Relaxed structures: VSiC2

One point defect at a time was put into VSiC2: Si vacancy (site 2 of 2); V vacancy (site 1 of 2); C interstitial. The perfect cell has 32 atoms. Its lattice was held, and the atoms relaxed.

A neutral Si vacancy (site 2 of 2) in VSiC2 (P3m1), 32-atom cell, relaxed in PBEsol (Quantum ESPRESSO):
{"group": "P3m1", "cell": {"a": 6.21, "c": 10.331}, "sites": [["C", "1a", 0, 0, 0.5165], ["C", "1a", 0, 0, 0.9551], ["C", "1b", "1/3", "2/3", 0.7627], ["C", "1c", "2/3", "1/3", 0.2414], ["C", "3d", 0.1803, 0.3606, 0.254], ["C", "3d", 0.3539, 0.177, 0.7557], ["C", "3d", 0.5001, 0.0003, 0.0028], ["C", "3d", 0.5027, 0.0055, 0.4975], ["Si", "1b", "1/3", "2/3", 0.9446], ["Si", "3d", 0.3393, 0.1696, 0.9398], ["Si", "3d", 0.5008, 0.0017, 0.188], ["V", "1a", 0, 0, 0.7076], ["V", "1c", "2/3", "1/3", 0.4313], ["V", "3d", 0.006, 0.503, 0.6832], ["V", "3d", 0.1625, 0.3249, 0.433]]}

A neutral V vacancy (site 1 of 2) in VSiC2 (P3m1), 32-atom cell, spin-polarized, relaxed in PBEsol (Quantum ESPRESSO):
{"group": "P3m1", "cell": {"a": 6.21, "c": 10.331}, "sites": [["C", "1a", 0, 0, 0.2287], ["C", "1b", "1/3", "2/3", 0.0016], ["C", "1b", "1/3", "2/3", 0.5008], ["C", "1c", "2/3", "1/3", 0.7554], ["C", "3d", 0.1682, 0.3363, 0.7594], ["C", "3d", 0.3353, 0.1676, 0.9996], ["C", "3d", 0.3441, 0.1721, 0.5029], ["C", "3d", 0.5005, 0.0011, 0.2437], ["Si", "1b", "1/3", "2/3", 0.189], ["Si", "1c", "2/3", "1/3", 0.9389], ["Si", "3d", 0.1664, 0.3327, 0.9426], ["Si", "3d", 0.3319, 0.166, 0.1885], ["V", "1b", "1/3", "2/3", 0.6883], ["V", "3d", 0.3298, 0.1649, 0.6831], ["V", "3d", 0.5017, 0.0034, 0.437]]}

A neutral C interstitial in VSiC2 (P3m1), 32-atom cell, relaxed in PBEsol (Quantum ESPRESSO):
33
Lattice="-3.1048 5.3776 0 -3.1048 -5.3776 0 0 0 10.3306" pbc="T T T"
C -3.138 -3.574 0.002
C -1.579 -0.873 0.002
C -3.111 1.796 0.009
Si -4.741 -0.848 1.847
Si -3.136 -3.57 1.903
Si -1.581 -0.877 1.903
Si -3.111 1.796 1.916
C -3.188 -1.745 2.385
C -4.678 0.926 2.479
C -1.563 0.902 2.499
C -3.141 3.589 2.479
V -3.477 -1.577 4.295
V -1.393 0.804 4.48
V -4.573 1.026 4.495
V -3.175 3.447 4.495
C -3.093 -3.338 5.041
C -1.76 -1.03 5.041
C -4.95 -0.727 5.196
C -2.864 1.653 5.226
C -1.982 -2.441 5.382
V -3.06 -3.476 7.029
V -1.624 -0.99 7.029
V -4.729 -0.855 7.097
V -3.097 1.788 7.134
C -4.643 -2.682 7.828
C -3.104 -0.016 7.828
C -0.084 0.049 7.776
C -4.634 2.675 7.951
Si -3.128 0.013 9.706
Si -0.056 0.032 9.662
Si -1.575 2.702 9.706
Si -1.57 -2.679 9.784
C -4.71 -0.866 10.264
